Relaxed structures: AcCuTeO6

One point defect at a time was put into AcCuTeO6: O vacancy; Ac interstitial. The perfect cell has 27 atoms. Its lattice was held, and the atoms relaxed.

AcCuTeO6 (P312), spin-polarized, relaxed in r2SCAN+D3(BJ)-ATM:
{"group": "P312", "cell": {"a": 5.162, "c": 5.392}, "sites": [["Ac", "1d", "1/3", "2/3", 0.5], ["Cu", "1a", 0, 0, 0], ["O", "6l", 0.3421, 0.0495, 0.7963], ["Te", "1e", "2/3", "1/3", 0]]}

A neutral O vacancy in AcCuTeO6 (P312), 27-atom cell, spin-polarized, relaxed in HSE06:
26
Lattice="-5.1568 0 -5.3939 2.5784 4.466 -5.3939 2.5784 -4.466 -5.3939" pbc="T T T"
O -0.619 -1.546 -11.957
O -1.053 1.293 -11.859
Te -0.029 -2.97 -10.812
Cu -0.088 -0.076 -10.82
Te -2.582 1.542 -10.709
O -1.635 -3.045 -9.769
O 0.671 -1.542 -9.773
O 1.142 1.14 -9.804
O -1.795 3.04 -9.765
O 3.57 0.211 -9.701
O -1.683 0.403 -9.481
Ac 0.073 2.67 -8.233
Ac 2.527 -1.416 -8.055
Ac -2.573 -1.414 -8.047
O -0.699 -2.085 -6.687
O 1.584 -3.201 -6.483
O -3.546 0.227 -6.504
O -1.067 1.281 -6.535
O 1.917 2.954 -6.473
O 1.595 0.259 -6.367
Cu -5.112 -0.001 -5.416
Te 0.166 -2.881 -5.285
Cu -0.054 0.165 -5.292
O -1.752 0.176 -4.316
O 0.592 -1.442 -4.236
O 1.077 1.58 -4.172

A neutral O vacancy in AcCuTeO6 (P312), 27-atom cell, spin-polarized, relaxed in PBEsol:
26
Lattice="-5.1753 0 -5.3644 2.5877 4.482 -5.3644 2.5877 -4.482 -5.3644" pbc="T T T"
O -0.576 -1.524 -11.923
O -1.042 1.27 -11.824
Cu -0.057 -0.069 -10.771
Te -0.025 -2.977 -10.749
Te -2.58 1.537 -10.642
O -1.649 -3.036 -9.703
O 0.694 -1.524 -9.709
O 1.104 1.158 -9.721
O -1.793 3.056 -9.698
O 3.563 0.2 -9.633
O -1.657 0.394 -9.409
Ac 0.065 2.702 -8.164
Ac -2.607 -1.417 -8.012
Ac 2.543 -1.425 -7.998
O -0.72 -2.054 -6.674
O 1.564 -3.233 -6.489
O -3.563 0.252 -6.504
O -1.045 1.256 -6.501
O 1.934 2.946 -6.469
O 1.591 0.23 -6.331
Cu -5.145 0.002 -5.396
Te 0.134 -2.898 -5.268
Cu -0.049 0.159 -5.247
O -1.743 0.177 -4.262
O 0.58 -1.443 -4.198
O 1.073 1.563 -4.127

A neutral O vacancy in AcCuTeO6 (P312), 27-atom cell, spin-polarized, relaxed in r2SCAN:
26
Lattice="-5.171 0 -5.4081 2.5855 4.4782 -5.4081 2.5855 -4.4782 -5.4081" pbc="T T T"
O -0.596 -1.535 -12.006
O -1.05 1.283 -11.901
Cu -0.06 -0.068 -10.869
Te -0.027 -2.974 -10.845
Te -2.58 1.537 -10.727
O -1.638 -3.039 -9.794
O 0.69 -1.532 -9.815
O 1.118 1.154 -9.817
O -1.793 3.048 -9.784
O 3.573 0.213 -9.709
O -1.664 0.392 -9.509
Ac 0.071 2.708 -8.228
Ac -2.597 -1.41 -8.073
Ac 2.527 -1.43 -8.069
O -0.704 -2.073 -6.712
O -1.068 1.259 -6.562
O 1.568 -3.237 -6.511
O -3.568 0.245 -6.532
O 1.932 2.951 -6.489
O 1.594 0.249 -6.377
Cu -5.134 0 -5.424
Te 0.144 -2.898 -5.302
Cu -0.054 0.16 -5.307
O -1.746 0.191 -4.317
O 0.579 -1.448 -4.248
O 1.086 1.566 -4.169

A neutral O vacancy in AcCuTeO6 (P312), 27-atom cell, spin-polarized, relaxed in r2SCAN+D3(BJ)-ATM:
26
Lattice="-5.1621 0 -5.392 2.581 4.4705 -5.392 2.581 -4.4705 -5.392" pbc="T T T"
O -0.58 -1.528 -11.982
O -1.045 1.281 -11.871
Te -0.027 -2.967 -10.816
Cu -0.053 -0.065 -10.84
Te -2.573 1.533 -10.696
O -1.639 -3.027 -9.77
O 0.693 -1.528 -9.787
O 1.112 1.154 -9.778
O -1.786 3.045 -9.757
O 3.567 0.21 -9.674
O -1.654 0.391 -9.481
Ac 0.064 2.715 -8.194
Ac -2.591 -1.403 -8.048
Ac 2.521 -1.433 -8.041
O -0.704 -2.063 -6.688
O 1.554 -3.242 -6.497
O -3.57 0.253 -6.521
O -1.065 1.246 -6.547
O 1.928 2.945 -6.472
O 1.594 0.242 -6.358
Cu -5.128 0 -5.409
Te 0.139 -2.896 -5.281
Cu -0.054 0.153 -5.291
O -1.747 0.19 -4.302
O 0.577 -1.446 -4.229
O 1.085 1.558 -4.154

A neutral Ac interstitial in AcCuTeO6 (P312), 27-atom cell, spin-polarized, relaxed in HSE06:
28
Lattice="-5.1568 0 -5.3939 2.5784 4.466 -5.3939 2.5784 -4.466 -5.3939" pbc="T T T"
O 2.023 0.159 -11.995
O -0.796 -1.614 -11.846
O -1.206 1.088 -11.828
Cu -0.002 -0.075 -10.828
Te 0.028 -2.921 -10.735
Cu -2.375 4.459 -10.576
O 0.618 -1.481 -9.659
O 3.762 0.629 -9.709
O 1.165 1.162 -9.728
O -1.612 2.766 -9.651
O -1.416 -3.206 -9.568
O -2.434 0.215 -9.458
Ac -2.6 -1.889 -8.12
Ac 2.451 -0.622 -8.126
Ac 0.077 2.776 -8.048
O 1.581 -2.589 -6.647
O -0.891 -1.647 -6.578
O 1.364 0.694 -6.498
O -1.105 1.416 -6.517
O 2.208 3.136 -6.531
O -3.327 0.107 -6.332
Te 0.06 -2.888 -5.552
Cu -0.205 0.001 -5.632
Te 2.492 1.637 -5.278
O 0.466 -1.376 -4.386
O 0.953 2.204 -4.327
O -1.606 0.284 -4.245
Ac 0.328 0.553 -2.751

A neutral Ac interstitial in AcCuTeO6 (P312), 27-atom cell, spin-polarized, relaxed in PBEsol:
28
Lattice="-5.1753 0 -5.3644 2.5877 4.482 -5.3644 2.5877 -4.482 -5.3644" pbc="T T T"
O 2.106 0.135 -11.98
O -0.778 -1.597 -11.811
O -1.21 1.062 -11.763
Cu 0.007 -0.083 -10.773
Te 0.03 -2.932 -10.683
Cu -2.368 4.472 -10.517
O 3.812 0.65 -9.652
O 1.168 1.121 -9.681
O 0.638 -1.478 -9.601
O -1.601 2.784 -9.572
O -1.427 -3.208 -9.501
O -2.491 0.206 -9.355
Ac -2.661 -1.891 -8.07
Ac 2.489 -0.605 -8.07
Ac 0.12 2.746 -8.012
O 1.598 -2.502 -6.625
O -0.935 -1.653 -6.546
O 1.343 0.71 -6.466
O -1.109 1.383 -6.518
O 2.242 3.15 -6.512
O -3.354 0.094 -6.306
Cu -0.209 -0.019 -5.599
Te 0.068 -2.9 -5.549
Te 2.495 1.642 -5.218
O 0.425 -1.383 -4.327
O 0.944 2.255 -4.281
O -1.625 0.256 -4.222
Ac 0.284 0.573 -2.731

A neutral Ac interstitial in AcCuTeO6 (P312), 27-atom cell, spin-polarized, relaxed in r2SCAN:
28
Lattice="-5.171 0 -5.4081 2.5855 4.4782 -5.4081 2.5855 -4.4782 -5.4081" pbc="T T T"
O 2.035 0.169 -12.055
O -0.79 -1.623 -11.891
O -1.206 1.079 -11.857
Cu -0.007 -0.083 -10.856
Te 0.029 -2.938 -10.765
Cu -2.38 4.466 -10.618
O 3.781 0.629 -9.753
O 1.16 1.15 -9.762
O 0.613 -1.487 -9.682
O -1.61 2.784 -9.679
O -1.427 -3.225 -9.601
O -2.442 0.219 -9.463
Ac -2.608 -1.9 -8.136
Ac 2.461 -0.61 -8.147
Ac 0.083 2.773 -8.073
O 1.58 -2.553 -6.67
O -0.907 -1.634 -6.582
O 2.222 3.143 -6.555
O 1.362 0.694 -6.503
O -1.099 1.405 -6.531
O -3.33 0.091 -6.349
Te 0.059 -2.892 -5.578
Cu -0.198 -0.004 -5.627
Te 2.501 1.642 -5.281
O 0.456 -1.384 -4.382
O 0.956 2.23 -4.336
O -1.616 0.275 -4.25
Ac 0.321 0.57 -2.751

A neutral Ac interstitial in AcCuTeO6 (P312), 27-atom cell, spin-polarized, relaxed in r2SCAN+D3(BJ)-ATM:
28
Lattice="-5.1621 0 -5.392 2.581 4.4705 -5.392 2.581 -4.4705 -5.392" pbc="T T T"
O 2.022 0.168 -12.018
O -0.798 -1.627 -11.856
O -1.204 1.074 -11.827
Cu -0.01 -0.084 -10.825
Te 0.03 -2.935 -10.729
Cu -2.376 4.458 -10.584
O 3.774 0.629 -9.721
O 1.154 1.149 -9.732
O -1.419 -3.23 -9.561
O 0.606 -1.482 -9.648
O -1.606 2.778 -9.648
O -2.436 0.218 -9.438
Ac -2.607 -1.899 -8.115
Ac 2.454 -0.611 -8.123
Ac 0.09 2.773 -8.05
O 1.577 -2.551 -6.65
O -0.905 -1.627 -6.566
O 1.358 0.698 -6.491
O -1.099 1.406 -6.514
O 2.223 3.14 -6.542
O -3.317 0.081 -6.324
Te 0.055 -2.887 -5.562
Cu -0.197 -0.001 -5.611
Te 2.498 1.64 -5.269
O 0.455 -1.38 -4.367
O 0.952 2.232 -4.333
O -1.606 0.278 -4.23
Ac 0.333 0.575 -2.74
